Relaxed structures: MnFe2Ni3

In MnFe2Ni3, every Ni atom was replaced by Co, Pd or Pt. Each began in the structure of MnFe2Ni3, and the atoms and the lattice relaxed within its symmetry.

MnFe2Pd3 (P4/mmm), held on the lattice of MnFe2Ni3, spin-polarized, relaxed in PBE (VASP):
{"group": "P4/mmm", "cell": {"a": 2.519, "c": 10.744}, "sites": [["Fe", "2g", 0, 0, 0.1667], ["Mn", "1b", 0, 0, 0.5], ["Pd", "1c", 0.5, 0.5, 0], ["Pd", "2h", 0.5, 0.5, 0.3339]]}
